Relaxed structures: InScZnO4

In InScZnO4, one In atom in 4 was replaced by Al, Ge or Sn. All runs used one cell of 28 atoms, in which the atoms and the lattice relaxed.

Al substituting for In in InScZnO4 (R3m), 1 in 4, relaxed in PBEsol:
{"group": "R3m", "cell": {"a": 6.714, "c": 26.19}, "sites": [["Al", "3a", 0, 0, 0.9988], ["In", "9b", 0.0004, 0.5002, 0.9994], ["O", "3a", 0, 0, 0.1348], ["O", "3a", 0, 0, 0.2948], ["O", "3a", 0, 0, 0.7031], ["O", "3a", 0, 0, 0.8735], ["O", "9b", 0.0043, 0.5022, 0.1317], ["O", "9b", 0.0299, 0.5149, 0.7025], ["O", "9b", 0.1673, 0.3346, 0.2157], ["O", "9b", 0.1826, 0.3652, 0.6269], ["Sc", "3a", 0, 0, 0.2137], ["Sc", "9b", 0.1676, 0.3352, 0.5475], ["Zn", "3a", 0, 0, 0.7795], ["Zn", "9b", 0.0035, 0.5018, 0.7769]]}

Ge substituting for In in InScZnO4 (R3m), 1 in 4, relaxed in PBEsol:
{"group": "R3m", "cell": {"a": 6.755, "c": 26.32}, "sites": [["Ge", "3a", 0, 0, 0.9981], ["In", "9b", 0.0002, 0.5001, 0.9995], ["O", "3a", 0, 0, 0.1361], ["O", "3a", 0, 0, 0.2956], ["O", "3a", 0, 0, 0.7025], ["O", "3a", 0, 0, 0.8736], ["O", "9b", 0.0046, 0.5023, 0.1318], ["O", "9b", 0.0349, 0.5174, 0.7029], ["O", "9b", 0.1676, 0.3352, 0.2163], ["O", "9b", 0.1858, 0.3715, 0.6264], ["Sc", "3a", 0, 0, 0.2149], ["Sc", "9b", 0.1675, 0.335, 0.5458], ["Zn", "3a", 0, 0, 0.7787], ["Zn", "9b", 0.0057, 0.5028, 0.7775]]}

Sn substituting for In in InScZnO4 (R3m), 1 in 4, relaxed in PBEsol:
{"group": "R3m", "cell": {"a": 6.805, "c": 26.51}, "sites": [["In", "9b", 0.1667, 0.3334, 0.3339], ["O", "3a", 0, 0, 0.1221], ["O", "3a", 0, 0, 0.2967], ["O", "3a", 0, 0, 0.7063], ["O", "3a", 0, 0, 0.8656], ["O", "9b", 0.0008, 0.5004, 0.1197], ["O", "9b", 0.0133, 0.5066, 0.7076], ["O", "9b", 0.167, 0.3341, 0.2008], ["O", "9b", 0.1726, 0.3452, 0.629], ["Sc", "3a", 0, 0, 0.7858], ["Sc", "9b", 0.0005, 0.5003, 0.7881], ["Sn", "3a", 0, 0, 0.0011], ["Zn", "3a", 0, 0, 0.222], ["Zn", "9b", 0.1679, 0.3358, 0.5543]]}
